Relaxed structures: V2Pt3Se5Te5

Sheets with different numbers of layers were taken from layered V2Pt3Se5Te5, stacked as in the bulk. Each sheet stands free in vacuum, and its atoms and in-plane lattice relaxed.

V2Pt3Se5Te5 (Cm), spin-polarized, relaxed in rVV10:
{"group": "Cm", "cell": {"a": 13.444, "b": 3.867, "c": 14.021, "beta": 95.54}, "sites": [["Pt", "2a", 0.185, 0, 0.617], ["Pt", "2a", 0.299, 0.5, 0.3955], ["Pt", "2a", 0.4991, 0.5, 0.0168], ["Se", "2a", 0.0124, 0, 0.6857], ["Se", "2a", 0.0818, 0.5, 0.1293], ["Se", "2a", 0.2549, 0, 0.2756], ["Se", "2a", 0.2698, 0.5, 0.7313], ["Se", "2a", 0.3263, 0.5, 0.0849], ["Te", "2a", 0.1244, 0.5, 0.4848], ["Te", "2a", 0.1621, 0, 0.9128], ["Te", "2a", 0.3539, 0, 0.5232], ["Te", "2a", 0.4402, 0, 0.8877], ["Te", "2a", 0.4742, 0.5, 0.313], ["V", "2a", 0.1028, 0.5, 0.7717], ["V", "2a", 0.4139, 0, 0.1708]]}

A sheet of V2Pt3Se5Te5 (Cm), 1 layer, spin-polarized, relaxed in r2SCAN+D3(BJ):
15
Lattice="15.7226 0.0108 0 -0.4433 3.6963 0 0 0 16.3902" pbc="T T F"
Te 3.993 0.479 6.623
Se 10.451 1.253 6.632
Se 0.789 1.969 6.605
Te 7.187 2.737 6.717
Te 13.19 3.457 6.851
Pt 6.173 0.74 8.112
Pt 0.199 0.024 8.213
Pt 9.379 2.999 8.232
V 2.45 2.169 8.266
V 12.027 1.442 8.369
Se 4.821 2.453 9.377
Te 14.493 1.738 9.633
Te 8.353 1.002 9.659
Se 2.173 0.261 9.836
Se 11.279 3.227 9.948

A sheet of V2Pt3Se5Te5 (Cm), 1 layer, spin-polarized, relaxed in rVV10:
15
Lattice="15.9596 0.0134 0 -0.4494 3.7473 0 0 0 16.3902" pbc="T T F"
Te 4.031 0.483 6.603
Se 10.646 1.277 6.577
Se 0.819 1.999 6.578
Te 7.309 2.777 6.679
Te 13.377 3.505 6.825
Pt 6.26 0.751 8.106
Pt 0.203 0.024 8.222
Pt 9.536 3.044 8.23
V 2.469 2.197 8.284
V 12.199 1.463 8.365
Se 4.871 2.485 9.398
Te 8.47 1.016 9.702
Te 14.683 1.761 9.671
Se 2.226 0.267 9.864
Se 11.47 3.276 9.969

A sheet of V2Pt3Se5Te5 (Cm), 2 layers, spin-polarized, relaxed in r2SCAN+D3(BJ):
30
Lattice="15.7853 0.0033 0 -0.4468 3.7259 0 0 0 22.2084" pbc="T T F"
Se 10.4 1.247 6.539
Se 0.839 1.99 6.481
Te 4.046 0.485 6.685
Te 13.244 3.478 6.655
Te 7.136 2.746 6.84
Pt 0.188 0.023 8.049
V 12.077 1.448 8.161
V 2.434 2.182 8.214
Pt 9.397 3.017 8.205
Pt 6.167 0.74 8.263
Te 14.534 1.743 9.439
Se 4.756 2.46 9.456
Se 2.091 0.251 9.735
Te 8.451 1.013 9.712
Se 11.403 3.257 9.742
Se 4.246 0.509 12.432
Te 7.051 2.735 12.458
Te 10.722 1.286 12.629
Se 13.543 3.514 12.596
Te 0.904 1.998 12.805
Pt 9.24 2.998 13.95
V 5.937 0.712 14.052
Pt 3.247 2.279 14.058
Pt 12.904 1.547 14.173
V 15.117 3.703 14.334
Se 8.309 0.996 15.195
Te 2.287 0.274 15.494
Te 11.39 3.256 15.541
Se 5.259 2.52 15.621
Se 14.812 1.776 15.905

A sheet of V2Pt3Se5Te5 (Cm), 2 layers, spin-polarized, relaxed in rVV10:
30
Lattice="16.0708 0.0037 0 -0.4548 3.7926 0 0 0 22.2084" pbc="T T F"
Se 0.878 2.029 6.448
Se 10.643 1.276 6.504
Te 4.096 0.491 6.663
Te 13.491 3.541 6.657
Te 7.282 2.797 6.79
Pt 0.214 0.026 8.065
Pt 6.282 0.753 8.244
V 12.301 1.475 8.178
V 2.467 2.219 8.208
Pt 9.587 3.073 8.2
Te 14.804 1.775 9.498
Se 4.842 2.504 9.463
Se 2.182 0.262 9.743
Te 8.603 1.032 9.735
Se 11.63 3.318 9.768
Se 4.345 0.521 12.394
Te 7.153 2.781 12.464
Se 13.79 3.577 12.538
Te 10.896 1.307 12.624
Te 0.901 2.032 12.753
Pt 3.291 2.318 14.048
Pt 9.385 3.049 13.98
V 6.011 0.721 14.079
Pt 13.142 1.576 14.176
V 15.372 3.767 14.306
Se 8.416 1.009 15.241
Te 2.285 0.274 15.507
Se 5.341 2.564 15.648
Te 11.59 3.314 15.596
Se 15.11 1.812 15.899
